Crystal record: AuInSb2 (Pmm2)

AuInSb2 was derived from AuInSn2 (Pm; itself made from In by substitution) by replacing Sn by Sb.

PBEsol: plane-wave DFT (our DFT code), gave the structure
HSE06: hybrid DFT (our DFT code), relaxed for itself

Computing times, on virtual CPUs of a shared AMD EPYC server
Method | k-points | One run
PBEsol (our DFT code) | 10×10×4 | 46 s on 1 CPU
r2SCAN (VASP) | 10×10×4 | not given
OFR2 (VASP) | 10×10×4 | not given
HSE06 (our DFT code) | 9×9×4 | 66 s on 4 CPUs
One run is the wall time to compute the 4-atom cell from scratch, at fixed geometry with those k-points, plus any analysis of its bands, orbitals and charges, which differs between methods.

The cell's proportions changed by 24% as it relaxed. A machine-learned potential finds that this structure, once disturbed, distorts and gains at least 84 meV per atom. The plasma energy is the unscreened one, from the bands' slopes on the Fermi surface, which was sampled on a fine grid of its own, and not on the k-mesh. It is not the plasmon's energy, which is shifted by transitions between bands. Among metals that have been measured, Drude fits to optical data mostly come within 10% of such values for simple and noble metals. They are up to about 40% lower for transition metals and their compounds, and lower still for strongly correlated ones. The mean over directions is a root mean square. Spin-orbit coupling can matter with Au: in tests on metals with 5d elements, it lowered the plasma energy by 5% typically and 17% at most. The product ρλ of resistivity and mean free path follows from the Fermi surface alone, which was sampled on a fine grid of its own, and not on the k-mesh. It assumes one mean free path λ for all electrons, and gives neither ρ nor λ by itself. The smaller it is, the less resistivity a thin film's or wire's surfaces add. As a guide to real films it is rough: among metals that have been measured, fits to resistivity against thickness match it for some, and are larger for most, at times tenfold. The mean over directions is a harmonic one. Spin-orbit coupling can matter with Au: in tests on W and Pt, it raised ρλ by 10 to 25%. HSE06 tends to make a metal's bands too wide and its moments too large, so a GGA is often nearer to measurement.

The crystal is orthorhombic (Pmm2). Its primitive cell in fractional coordinates:
a, b, c = 3.178, 3.823, 7.741 Å; α, β, γ = 90°, 90°, 90°
In 0 0 0.9681
Sb 0 0 0.5278
Sb 0.5 0.5 0.253
Au 0.5 0.5 0.751

At 0 K, PBEsol finds it unstable, with imaginary vibration at the zone centre (down to 62i cm⁻¹). In PBEsol it is unstable against its elements.

Formation energy (eV/atom): PBEsol gives 0.078, HSE06 gives 0.138
Volume per atom (Å³): PBEsol gives 23.51, HSE06 gives 24.15
Drude plasma energy (mean over directions), in eV: PBEsol gives 7.58
Resistivity times mean free path, ρλ (mean over directions), in 10⁻¹⁶ Ω m²: PBEsol gives 9.86

It has no band gap in PBEsol. It has none in HSE06 either. The machine-learned potential PET-OMAD-S has no result, as it relaxes the crystal to another structure.